Trigonal Ga6NP4As from first principles

Ga6NP4As was derived from In6NP4As (P3m1; itself made from InP by substitution) by replacing In by Ga.

Method
Structure relaxed by r2SCAN in the program VASP. Relaxed separately: the hybrid HSE06 (VASP) and PBEsol (VASP).

Computing times, on virtual CPUs of a shared AMD EPYC server
Method | k-points | One run
r2SCAN (VASP) | 8×8×1 | not given
PBEsol (VASP) | 8×8×1 | not given
rSCAN (GPAW) | 8×8×1 | 6.4 min on 8 CPUs
HSE06 (VASP) | 4×4×1 | not given
One run is the wall time to compute the 12-atom cell from scratch, at fixed geometry with those k-points, plus any analysis of its bands, orbitals and charges, which differs between methods. Semilocal runs correct the energies, forces and stresses of HSE06 (VASP) for a coarse k-mesh, and a single run's time leaves them out.

A machine-learned potential finds that this structure, once disturbed, distorts and gains at least 22 meV per atom. The formation energy's elemental references include orthorhombic P. The HSE06 k-mesh is coarse, which can put its gap about 0.1 eV off.

Structure
The crystal is trigonal (P3m1). Its primitive cell in POSCAR format:
Ga6NP4As
1.0
3.7853 0 0
-1.8926 3.2781 0
0 0 18.5253
N P As Ga
1 4 1 6
Direct
0 0 0.6198
0 0 0.1266
0.3333 0.6667 0.2978
0.6667 0.3333 0.4689
0.6667 0.3333 0.9553
0.3333 0.6667 0.7789
0 0 0.9996
0.3333 0.6667 0.171
0.6667 0.3333 0.3421
0 0 0.514
0.3333 0.6667 0.6471
0.6667 0.3333 0.8288

Properties
Band gap (eV): r2SCAN gives 0.00, HSE06 gives 0.29, PBEsol gives 0.00
Formation energy (eV/atom): r2SCAN gives −0.383, HSE06 gives −0.358, PBEsol gives −0.283
Volume per atom (Å³): r2SCAN gives 19.16, HSE06 gives 19.20, PBEsol gives 19.03
Bulk modulus (GPa): r2SCAN gives 91, PBEsol gives 87

It has no band gap in r2SCAN. The tight-binding model GFN1-xTB disagrees on the volume per atom, giving 21.18 Å³. The hybrid HSEsol in the program VASP has no result, as it failed a test of convergence.

Stability
At 0 K, PBEsol finds no imaginary vibration at the zone centre, though the machine-learned potential SevenNet-l3i5 finds it unstable, with imaginary vibration in a supercell of 48 atoms (down to 46i cm⁻¹).